Relaxed structures: MgPtNiIn

Hydrostatic pressure was applied to MgPtNiIn. The atoms and the lattice relaxed at each pressure.

MgPtNiIn (F-43m), relaxed in TM (VASP):
{"group": "F-43m", "cell": {"a": 6.27}, "sites": [["In", "4b", 0, 0, 0.5], ["Mg", "4a", 0, 0, 0], ["Ni", "4c", 0.25, 0.25, 0.25], ["Pt", "4d", 0.25, 0.25, 0.75]]}

MgPtNiIn (F-43m), at 2 GPa, relaxed in r2SCAN (VASP):
{"group": "F-43m", "cell": {"a": 6.272}, "sites": [["In", "4b", 0, 0, 0.5], ["Mg", "4a", 0, 0, 0], ["Ni", "4d", 0.25, 0.25, 0.75], ["Pt", "4c", 0.25, 0.25, 0.25]]}

MgPtNiIn (F-43m), at 2 GPa, relaxed in PBEsol (Quantum ESPRESSO):
{"group": "F-43m", "cell": {"a": 6.24}, "sites": [["In", "4b", 0, 0, 0.5], ["Mg", "4a", 0, 0, 0], ["Ni", "4d", 0.25, 0.25, 0.75], ["Pt", "4c", 0.25, 0.25, 0.25]]}

MgPtNiIn (F-43m), at 2 GPa, relaxed in TM (VASP):
{"group": "F-43m", "cell": {"a": 6.242}, "sites": [["In", "4b", 0, 0, 0.5], ["Mg", "4a", 0, 0, 0], ["Ni", "4c", 0.25, 0.25, 0.25], ["Pt", "4d", 0.25, 0.25, 0.75]]}

MgPtNiIn (F-43m), at 4 GPa, relaxed in r2SCAN (VASP):
{"group": "F-43m", "cell": {"a": 6.244}, "sites": [["In", "4b", 0, 0, 0.5], ["Mg", "4a", 0, 0, 0], ["Ni", "4c", 0.25, 0.25, 0.25], ["Pt", "4d", 0.25, 0.25, 0.75]]}

MgPtNiIn (F-43m), at 4 GPa, relaxed in PBEsol (Quantum ESPRESSO):
{"group": "F-43m", "cell": {"a": 6.213}, "sites": [["In", "4b", 0, 0, 0.5], ["Mg", "4a", 0, 0, 0], ["Ni", "4c", 0.25, 0.25, 0.25], ["Pt", "4d", 0.25, 0.25, 0.75]]}

MgPtNiIn (F-43m), at 4 GPa, relaxed in TM (VASP):
{"group": "F-43m", "cell": {"a": 6.216}, "sites": [["In", "4b", 0, 0, 0.5], ["Mg", "4a", 0, 0, 0], ["Ni", "4d", 0.25, 0.25, 0.75], ["Pt", "4c", 0.25, 0.25, 0.25]]}

MgPtNiIn (F-43m), at 6 GPa, relaxed in r2SCAN (VASP):
{"group": "F-43m", "cell": {"a": 6.218}, "sites": [["In", "4b", 0, 0, 0.5], ["Mg", "4a", 0, 0, 0], ["Ni", "4c", 0.25, 0.25, 0.25], ["Pt", "4d", 0.25, 0.25, 0.75]]}

MgPtNiIn (F-43m), at 6 GPa, relaxed in PBEsol (Quantum ESPRESSO):
{"group": "F-43m", "cell": {"a": 6.187}, "sites": [["In", "4b", 0, 0, 0.5], ["Mg", "4a", 0, 0, 0], ["Ni", "4d", 0.25, 0.25, 0.75], ["Pt", "4c", 0.25, 0.25, 0.25]]}

MgPtNiIn (F-43m), at 6 GPa, relaxed in TM (VASP):
{"group": "F-43m", "cell": {"a": 6.192}, "sites": [["In", "4b", 0, 0, 0.5], ["Mg", "4a", 0, 0, 0], ["Ni", "4c", 0.25, 0.25, 0.25], ["Pt", "4d", 0.25, 0.25, 0.75]]}

MgPtNiIn (F-43m), at 8 GPa, relaxed in r2SCAN (VASP):
{"group": "F-43m", "cell": {"a": 6.194}, "sites": [["In", "4b", 0, 0, 0.5], ["Mg", "4a", 0, 0, 0], ["Ni", "4c", 0.25, 0.25, 0.25], ["Pt", "4d", 0.25, 0.25, 0.75]]}

MgPtNiIn (F-43m), at 8 GPa, relaxed in PBEsol (Quantum ESPRESSO):
{"group": "F-43m", "cell": {"a": 6.163}, "sites": [["In", "4b", 0, 0, 0.5], ["Mg", "4a", 0, 0, 0], ["Ni", "4d", 0.25, 0.25, 0.75], ["Pt", "4c", 0.25, 0.25, 0.25]]}

MgPtNiIn (F-43m), at 8 GPa, relaxed in TM (VASP):
{"group": "F-43m", "cell": {"a": 6.169}, "sites": [["In", "4b", 0, 0, 0.5], ["Mg", "4a", 0, 0, 0], ["Ni", "4d", 0.25, 0.25, 0.75], ["Pt", "4c", 0.25, 0.25, 0.25]]}
